Relaxed structures: TaNbN

In TaNbN, a fraction x of the N atoms was replaced by C. Every composition used one cell of 9 atoms with 3 of these sites, and the atoms and the lattice relaxed.

Ta3Nb3CN2 (P3), relaxed in PBEsol (VASP):
{"group": "P3", "cell": {"a": 5.3, "c": 4.917}, "sites": [["C", "1a", 0, 0, 0.5], ["N", "1b", "1/3", "2/3", 0.9993], ["N", "1c", "2/3", "1/3", 0.502], ["Nb", "3d", 0.3352, 0.3319, 0.2467], ["Ta", "3d", 0.3342, 0.0026, 0.7529]]}

TaNbC (P31m), relaxed in PBEsol (VASP):
{"group": "P31m", "cell": {"a": 5.38, "c": 4.908}, "sites": [["C", "1a", 0, 0, 0.9988], ["C", "2b", "1/3", "2/3", 0.5012], ["Nb", "3c", 0, 0.6626, 0.2487], ["Ta", "3c", 0, 0.337, 0.7509]]}
